Relaxed structures: BaRuO4F

In BaRuO4F, one Ru atom in 4 was replaced by Co or Os. All runs used one cell of 28 atoms, in which the atoms and the lattice relaxed.

BaRuO4F (C2/m), spin-polarized, relaxed in PBEsol (our DFT code):
{"group": "C2/m", "cell": {"a": 10.465, "b": 8.275, "c": 7.341, "beta": 104.57}, "sites": [["Ba", "4i", 0.1902, 0, 0.1185], ["F", "4i", 0.0258, 0, 0.8193], ["O", "4i", 0.0333, 0.5, 0.7933], ["O", "4i", 0.1995, 0.5, 0.4952], ["O", "8j", 0.1887, 0.3326, 0.1526], ["Ru", "4i", 0.1362, 0.5, 0.2559]]}

BaRuO4F (C2/m), spin-polarized, relaxed in r2SCAN (our DFT code):
{"group": "C2/m", "cell": {"a": 10.45, "b": 8.343, "c": 7.38, "beta": 103.51}, "sites": [["Ba", "4i", 0.1894, 0, 0.1258], ["F", "4i", 0.0329, 0, 0.8208], ["O", "4i", 0.0331, 0.5, 0.786], ["O", "4i", 0.2017, 0.5, 0.4891], ["O", "8j", 0.1849, 0.3338, 0.1478], ["Ru", "4i", 0.1353, 0.5, 0.2539]]}

BaRuO4F (C2/m), spin-polarized, relaxed in HSE06 (our DFT code) (doubtful: the run may have ended in a false, metastable or unconverged electronic or spin state):
{"group": "C2/m", "cell": {"a": 10.527, "b": 8.363, "c": 7.434, "beta": 104.32}, "sites": [["Ba", "4i", 0.1895, 0, 0.1245], ["F", "4i", 0.0297, 0, 0.8234], ["O", "4i", 0.0315, 0.5, 0.7873], ["O", "4i", 0.1998, 0.5, 0.489], ["O", "8j", 0.1839, 0.3352, 0.1536], ["Ru", "4i", 0.1349, 0.5, 0.2561]]}

BaRuO4F (C2/m), spin-polarized, relaxed in LC-ωPBE (our DFT code):
{"group": "C2/m", "cell": {"a": 10.41, "b": 8.32, "c": 7.594, "beta": 105.07}, "sites": [["Ba", "4i", 0.1939, 0, 0.1232], ["F", "4i", 0.0283, 0, 0.8266], ["O", "4i", 0.0196, 0.5, 0.7605], ["O", "4i", 0.2183, 0.5, 0.487], ["O", "8j", 0.1888, 0.3377, 0.153], ["Ru", "4i", 0.1459, 0.5, 0.2618]]}

Co substituting for Ru in BaRuO4F (C2/m), 1 in 4, spin-polarized, relaxed in PBEsol (our DFT code):
28
Lattice="0 -8.2154 0 -3.3016 4.1077 -6.9696 10.5009 0 -0.1253" pbc="T T T"
Ba 3.68 0 -6.541
O 3.709 -2.735 -6.099
O 3.709 2.735 -6.099
O -1.688 -1.397 -5.861
F 1.312 0 -5.876
O -1.688 1.397 -5.861
Ba -1.494 -4.108 -5.845
O 1.28 -4.108 -5.748
F 6.611 -4.108 -5.732
O 6.342 0 -5.527
Ru 2.956 -4.108 -5.375
Ru -2.466 0 -5.218
O 3.107 -4.108 -3.675
O 4.034 0 -3.581
O 8.291 0 -3.649
O -0.821 -4.108 -3.237
Ru 4.3 0 -1.897
Co 9.603 -4.108 -1.742
F 5.61 -4.108 -1.563
O 5.99 0 -1.616
O 3.599 -6.832 -1.156
O 8.785 -5.422 -1.159
O 8.785 -2.794 -1.159
O 3.599 -1.384 -1.156
F 0.824 0 -1.1
Ba 8.926 0 -0.979
O 0.602 -4.108 -0.95
Ba 3.296 -4.108 -0.929

Os substituting for Ru in BaRuO4F (C2/m), 1 in 4, spin-polarized, relaxed in PBEsol (our DFT code):
28
Lattice="0 -8.2692 0 -3.3578 4.1346 -7.0985 10.5148 0 -0.0497" pbc="T T T"
Ba -1.579 -4.135 -6.368
Ba 3.669 0 -6.137
O 3.6 -2.745 -5.996
O -1.629 -1.382 -6.048
O -1.629 1.382 -6.048
O 3.6 2.745 -5.996
F 6.576 -4.135 -5.874
O 6.443 0 -5.89
F 1.296 0 -5.769
O 1.164 -4.135 -5.644
Ru 2.842 -4.135 -5.265
Ru -2.414 0 -5.336
O 8.198 0 -3.671
O 3.092 -4.135 -3.565
O -1.172 -4.135 -3.549
O 4.155 0 -3.507
Os 9.559 -4.135 -1.894
Ru 4.32 0 -1.796
O 0.739 -4.135 -1.551
O 5.993 0 -1.396
F 0.501 0 -1.335
O 8.822 -5.533 -1.194
F 5.947 -4.135 -1.217
O 8.822 -2.736 -1.194
O 3.539 -6.882 -1.09
O 3.539 -1.387 -1.09
Ba 3.546 -4.135 -0.822
Ba 8.659 0 -0.835

Os substituting for Ru in BaRuO4F (C2/m), 1 in 4, spin-polarized, relaxed in r2SCAN (our DFT code):
28
Lattice="0 -8.3099 0 -3.4028 4.1549 -7.1827 10.5569 0 -0.0036" pbc="T T T"
Ba -1.646 -4.155 -6.389
Ba 3.658 0 -6.167
O 3.565 -2.771 -6.06
O -1.675 -1.385 -6.116
O -1.675 1.385 -6.116
O 3.565 2.771 -6.06
F 6.517 -4.155 -5.906
O 6.456 0 -5.94
F 1.256 0 -5.807
O 1.162 -4.155 -5.669
Ru -2.457 0 -5.398
Ru 2.833 -4.155 -5.293
O 8.268 0 -3.694
O 3.213 -4.155 -3.625
O -1.211 -4.155 -3.548
O 4.151 0 -3.503
Os 9.586 -4.155 -1.854
Ru 4.315 0 -1.795
O 0.727 -4.155 -1.604
O 6 0 -1.467
F 0.53 0 -1.33
F 5.987 -4.155 -1.193
O 3.546 -6.932 -1.075
O 8.852 -5.54 -1.136
O 8.852 -2.77 -1.136
O 3.546 -1.378 -1.075
Ba 3.552 -4.155 -0.804
Ba 8.686 0 -0.845

Os substituting for Ru in BaRuO4F (C2/m), 1 in 4, spin-polarized, relaxed in HSE06 (our DFT code) (doubtful: the cells may be in different spin or electronic states, so their differences needn't come from the stated change):
28
Lattice="0 -8.3114 0 -3.3518 4.1557 -7.3028 10.5231 0 -0.064" pbc="T T T"
Ba -1.592 -4.156 -6.423
Ba 3.666 0 -6.425
O 3.589 -2.786 -6.182
O -1.663 -1.37 -6.156
O -1.663 1.37 -6.156
O 3.589 2.786 -6.182
F 6.539 -4.156 -6.073
F 1.274 0 -6.034
O 6.503 0 -5.787
O 1.241 -4.156 -5.699
Ru 2.904 -4.156 -5.39
Ru -2.362 0 -5.378
O 3.367 -4.156 -3.766
O 8.582 0 -3.804
O -1.271 -4.156 -3.622
O 3.971 0 -3.615
Os 9.516 -4.156 -1.989
Ru 4.248 0 -1.941
O 0.705 -4.156 -1.73
O 5.936 0 -1.742
F 5.866 -4.156 -1.272
F 0.578 0 -1.259
O 3.55 -6.952 -1.164
O 8.807 -5.526 -1.196
O 8.807 -2.785 -1.196
O 3.55 -1.36 -1.164
Ba 3.458 -4.156 -0.881
Ba 8.701 0 -0.908

Os substituting for Ru in BaRuO4F (C2/m), 1 in 4, spin-polarized, relaxed in LC-ωPBE (our DFT code):
28
Lattice="0 -8.319 0 -3.3704 4.1595 -7.3224 10.4658 0 -0.0095" pbc="T T T"
Ba -1.613 -4.16 -6.421
Ba 3.616 0 -6.404
O 3.52 -2.798 -6.183
O -1.705 -1.362 -6.181
O -1.705 1.362 -6.181
O 3.52 2.798 -6.183
F 6.445 -4.16 -6.037
F 1.208 0 -6.034
O 1.206 -4.16 -5.65
O 6.44 0 -5.686
Ru 2.861 -4.16 -5.384
Ru -2.371 0 -5.391
O 3.357 -4.16 -3.785
O 8.564 0 -3.793
O -1.31 -4.16 -3.606
O 3.901 0 -3.568
Os 9.454 -4.16 -1.935
Ru 4.212 0 -1.916
O 0.693 -4.16 -1.77
O 5.891 0 -1.758
F 5.854 -4.16 -1.256
F 0.597 0 -1.261
O 3.542 -6.969 -1.126
O 8.77 -5.521 -1.126
O 8.77 -2.798 -1.126
O 3.542 -1.35 -1.126
Ba 3.431 -4.16 -0.884
Ba 8.648 0 -0.874

Os substituting for Ru in BaRuO4F (C2/m), 1 in 4, spin-polarized, relaxed in PBEsol+U (SIESTA):
28
Lattice="0 -8.2294 0 -3.4518 4.1147 -7.086 10.2974 0 0.1924" pbc="T T T"
Ba -1.753 -4.115 -6.252
O -1.704 -1.388 -6.045
O -1.704 1.388 -6.045
O 3.384 -2.715 -5.897
Ba 3.393 0 -5.933
O 3.384 2.715 -5.897
O 6.138 0 -5.8
F 6.167 -4.115 -5.632
F 1.02 0 -5.636
O 0.937 -4.115 -5.509
Ru -2.529 0 -5.361
Ru 2.632 -4.115 -5.159
O -1.181 -4.115 -3.49
O 2.895 -4.115 -3.452
O 4.129 0 -3.376
O 7.798 0 -3.442
Ru 4.226 0 -1.653
Os 9.345 -4.115 -1.59
O 0.752 -4.115 -1.525
F 0.604 0 -1.327
O 5.885 0 -1.164
F 5.929 -4.115 -1.093
O 3.422 -6.835 -0.962
O 3.422 -1.394 -0.962
O 8.599 -5.527 -0.915
O 8.599 -2.703 -0.915
Ba 3.517 -4.115 -0.772
Ba 8.532 0 -0.704
